Relaxed structures: Zr3Si5C8

In Zr3Si5C8, every Zr atom was replaced by Ti, Hf or Ta. Each began in the structure of Zr3Si5C8, and the atoms and the lattice relaxed within its symmetry.

Zr3Si5C8 (P-4), relaxed in r2SCAN (VASP):
{"group": "P-4", "cell": {"a": 4.69, "c": 9.044}, "sites": [["C", "4h", 0.2045, 0.7496, 0.3697], ["C", "4h", 0.2254, 0.2813, 0.1102], ["Si", "1a", 0, 0, 0], ["Si", "1b", 0, 0, 0.5], ["Si", "1c", 0.5, 0.5, 0], ["Si", "2g", 0, 0.5, 0.2424], ["Zr", "1d", 0.5, 0.5, 0.5], ["Zr", "2g", 0, 0.5, 0.7622]]}

Zr3Si5C8 (P-4), relaxed in LDA (VASP):
{"group": "P-4", "cell": {"a": 4.661, "c": 8.947}, "sites": [["C", "4h", 0.2058, 0.75, 0.3698], ["C", "4h", 0.2254, 0.2805, 0.1102], ["Si", "1a", 0, 0, 0], ["Si", "1b", 0, 0, 0.5], ["Si", "1c", 0.5, 0.5, 0], ["Si", "2g", 0, 0.5, 0.2426], ["Zr", "1d", 0.5, 0.5, 0.5], ["Zr", "2g", 0, 0.5, 0.7618]]}

Zr3Si5C8 (P-4), relaxed in rSCAN (VASP):
{"group": "P-4", "cell": {"a": 4.683, "c": 9.033}, "sites": [["C", "4h", 0.2044, 0.7495, 0.3697], ["C", "4h", 0.2254, 0.2813, 0.1102], ["Si", "1a", 0, 0, 0], ["Si", "1b", 0, 0, 0.5], ["Si", "1c", 0.5, 0.5, 0], ["Si", "2g", 0, 0.5, 0.2424], ["Zr", "1d", 0.5, 0.5, 0.5], ["Zr", "2g", 0, 0.5, 0.7622]]}

Ti3Si5C8 (P-4), relaxed in LDA (VASP):
{"group": "P-4", "cell": {"a": 4.479, "c": 8.86}, "sites": [["C", "4h", 0.2261, 0.7483, 0.3731], ["C", "4h", 0.2391, 0.2632, 0.1184], ["Si", "1a", 0, 0, 0], ["Si", "1b", 0, 0, 0.5], ["Si", "1c", 0.5, 0.5, 0], ["Si", "2g", 0, 0.5, 0.2457], ["Ti", "1d", 0.5, 0.5, 0.5], ["Ti", "2g", 0, 0.5, 0.7515]]}

Ti3Si5C8 (P-4), relaxed in rSCAN (VASP):
{"group": "P-4", "cell": {"a": 4.506, "c": 8.93}, "sites": [["C", "4h", 0.2236, 0.7483, 0.3728], ["C", "4h", 0.2378, 0.2652, 0.1176], ["Si", "1a", 0, 0, 0], ["Si", "1b", 0, 0, 0.5], ["Si", "1c", 0.5, 0.5, 0], ["Si", "2g", 0, 0.5, 0.2455], ["Ti", "1d", 0.5, 0.5, 0.5], ["Ti", "2g", 0, 0.5, 0.7527]]}

Hf3Si5C8 (P-4), relaxed in LDA (VASP):
{"group": "P-4", "cell": {"a": 4.621, "c": 8.997}, "sites": [["C", "4h", 0.2092, 0.7492, 0.3705], ["C", "4h", 0.2288, 0.2768, 0.1121], ["Hf", "1d", 0.5, 0.5, 0.5], ["Hf", "2g", 0, 0.5, 0.759], ["Si", "1a", 0, 0, 0], ["Si", "1b", 0, 0, 0.5], ["Si", "1c", 0.5, 0.5, 0], ["Si", "2g", 0, 0.5, 0.2429]]}

Hf3Si5C8 (P-4), relaxed in rSCAN (VASP):
{"group": "P-4", "cell": {"a": 4.645, "c": 9.061}, "sites": [["C", "4h", 0.2085, 0.749, 0.3704], ["C", "4h", 0.2287, 0.2777, 0.112], ["Hf", "1d", 0.5, 0.5, 0.5], ["Hf", "2g", 0, 0.5, 0.7597], ["Si", "1a", 0, 0, 0], ["Si", "1b", 0, 0, 0.5], ["Si", "1c", 0.5, 0.5, 0], ["Si", "2g", 0, 0.5, 0.2429]]}

Ta3Si5C8 (P-4), relaxed in LDA (VASP):
{"group": "P-4", "cell": {"a": 4.561, "c": 8.889}, "sites": [["C", "4h", 0.2134, 0.748, 0.3716], ["C", "4h", 0.2369, 0.2653, 0.1161], ["Si", "1a", 0, 0, 0], ["Si", "1b", 0, 0, 0.5], ["Si", "1c", 0.5, 0.5, 0], ["Si", "2g", 0, 0.5, 0.2441], ["Ta", "1d", 0.5, 0.5, 0.5], ["Ta", "2g", 0, 0.5, 0.749]]}

Ta3Si5C8 (P-4), relaxed in rSCAN (VASP):
{"group": "P-4", "cell": {"a": 4.579, "c": 8.956}, "sites": [["C", "4h", 0.2125, 0.7487, 0.3711], ["C", "4h", 0.2359, 0.2666, 0.1157], ["Si", "1a", 0, 0, 0], ["Si", "1b", 0, 0, 0.5], ["Si", "1c", 0.5, 0.5, 0], ["Si", "2g", 0, 0.5, 0.2447], ["Ta", "1d", 0.5, 0.5, 0.5], ["Ta", "2g", 0, 0.5, 0.7493]]}

Ti3Si5C8 (P-4), held on the lattice of Zr3Si5C8, relaxed in r2SCAN (VASP):
{"group": "P-4", "cell": {"a": 4.69, "c": 9.046}, "sites": [["C", "4h", 0.2251, 0.7482, 0.3731], ["C", "4h", 0.2384, 0.2652, 0.1188], ["Si", "1a", 0, 0, 0], ["Si", "1b", 0, 0, 0.5], ["Si", "1c", 0.5, 0.5, 0], ["Si", "2g", 0, 0.5, 0.2463], ["Ti", "1d", 0.5, 0.5, 0.5], ["Ti", "2g", 0, 0.5, 0.7521]]}

Ti3Si5C8 (P-4), held on the lattice of Zr3Si5C8, relaxed in LDA (VASP):
{"group": "P-4", "cell": {"a": 4.661, "c": 8.949}, "sites": [["C", "4h", 0.2272, 0.7483, 0.3734], ["C", "4h", 0.2394, 0.2635, 0.1196], ["Si", "1a", 0, 0, 0], ["Si", "1b", 0, 0, 0.5], ["Si", "1c", 0.5, 0.5, 0], ["Si", "2g", 0, 0.5, 0.2466], ["Ti", "1d", 0.5, 0.5, 0.5], ["Ti", "2g", 0, 0.5, 0.7509]]}

Ti3Si5C8 (P-4), held on the lattice of Zr3Si5C8, relaxed in rSCAN (VASP):
{"group": "P-4", "cell": {"a": 4.683, "c": 9.033}, "sites": [["C", "4h", 0.2249, 0.7483, 0.3731], ["C", "4h", 0.2382, 0.2653, 0.1187], ["Si", "1a", 0, 0, 0], ["Si", "1b", 0, 0, 0.5], ["Si", "1c", 0.5, 0.5, 0], ["Si", "2g", 0, 0.5, 0.2462], ["Ti", "1d", 0.5, 0.5, 0.5], ["Ti", "2g", 0, 0.5, 0.7523]]}
